Relaxed structures: MgCd2PAs

A uniaxial stress strained MgCd2PAs along [11-20]. Positive strain is tensile. The atoms and the rest of the lattice relaxed, so that the only stress is the imposed one.

MgCd2PAs (P3m1), +1.2% uniaxial strain along [11-20], relaxed in PBEsol (VASP):
{"group": "Cm", "cell": {"a": 7.26, "b": 4.268, "c": 6.784, "beta": 90.5}, "sites": [["As", "2a", 0.1651, 0.5, 0.2108], ["Cd", "2a", 0.0026, 0, 0.3746], ["Cd", "2a", 0.165, 0.5, 0.6384], ["Mg", "2a", 0.3318, 0, 0.9948], ["P", "2a", 0.0022, 0, 0.7813]]}

MgCd2PAs (P3m1), +2.4% uniaxial strain along [11-20], relaxed in PBEsol (VASP):
{"group": "Cm", "cell": {"a": 7.216, "b": 4.318, "c": 6.774, "beta": 90.92}, "sites": [["As", "2a", 0.164, 0.5, 0.211], ["Cd", "2a", 0.0054, 0, 0.3743], ["Cd", "2a", 0.163, 0.5, 0.6389], ["Mg", "2a", 0.3305, 0, 0.9951], ["P", "2a", 0.0038, 0, 0.7807]]}

MgCd2PAs (P3m1), +3.6% uniaxial strain along [11-20], relaxed in PBEsol (VASP):
{"group": "Cm", "cell": {"a": 7.169, "b": 4.369, "c": 6.763, "beta": 91.31}, "sites": [["As", "2a", 0.1629, 0.5, 0.2113], ["Cd", "2a", 0.0084, 0, 0.3739], ["Cd", "2a", 0.1607, 0.5, 0.6395], ["Mg", "2a", 0.3294, 0, 0.9954], ["P", "2a", 0.0053, 0, 0.7798]]}

MgCd2PAs (P3m1), +3.6% uniaxial strain along [11-20], other dimensions held, relaxed in PBEsol (VASP):
{"group": "Cm", "cell": {"a": 7.305, "b": 4.369, "c": 6.797, "beta": 90.0}, "sites": [["As", "2a", 0.1651, 0.5, 0.2127], ["Cd", "2a", 0.0043, 0, 0.3735], ["Cd", "2a", 0.1638, 0.5, 0.6398], ["Mg", "2a", 0.3306, 0, 0.9953], ["P", "2a", 0.0028, 0, 0.7786]]}
